Computed properties of In4AlN4As (R3m)

This crystal was built from In4AlP4As (R3m; itself made from InP by substitution) by replacing P by N.

The geometry is from r2SCAN (VASP, 520 eV cutoff) under symmetry constraints. Values from PBEsol (VASP), the machine-learned potential MACE-MPA-0 and SG4 (VASP) follow a separate relaxation.

Computing times, on virtual CPUs of a shared Intel Xeon server
Method | k-points | One run
r2SCAN (VASP) | 8×8×8 | 3.1 min on 6 CPUs
PBEsol (VASP) | 8×8×8 | 2.7 min on 2 CPUs
SG4 (VASP) | 8×8×8 | 3.4 min on 2 CPUs
MACE-MPA-0 | n/a | under 1 s on 1 CPU
One run is the wall time to compute the 10-atom cell from scratch, at fixed geometry with those k-points, plus any analysis of its bands, orbitals and charges, which differs between methods.

SG4 is a GGA for solids, built on the semiclassical atom's expansion to fourth order.

Property | Method and value
Formation energy (eV/atom) | r2SCAN gives −0.217, PBEsol gives −0.121, MACE-MPA-0 gives −0.102, SG4 gives −0.031
Volume per atom (Å³) | r2SCAN gives 16.57, PBEsol gives 16.43, MACE-MPA-0 gives 16.86, SG4 gives 16.35
Bulk modulus (GPa) | MACE-MPA-0 gives 96

It has no band gap in r2SCAN.

At 0 K, MACE-MPA-0 finds no imaginary vibration in a supercell of 40 atoms.

The crystal is trigonal, R3m (No. 160, hexagonal axes), with a = 3.554 Å, c = 45.445 Å. Its sites are Al 3a (0, 0, 0.0017); N 3a (0, 0, 0.0428), 3a (0, 0, 0.4398), 3a (0, 0, 0.2594), 3a (0, 0, 0.6574); As 3a (0, 0, 0.8469); In 3a (0, 0, 0.3918), 3a (0, 0, 0.7885), 3a (0, 0, 0.2125), 3a (0, 0, 0.6092). Al has 4 N at 1.86 to 2.11 Å.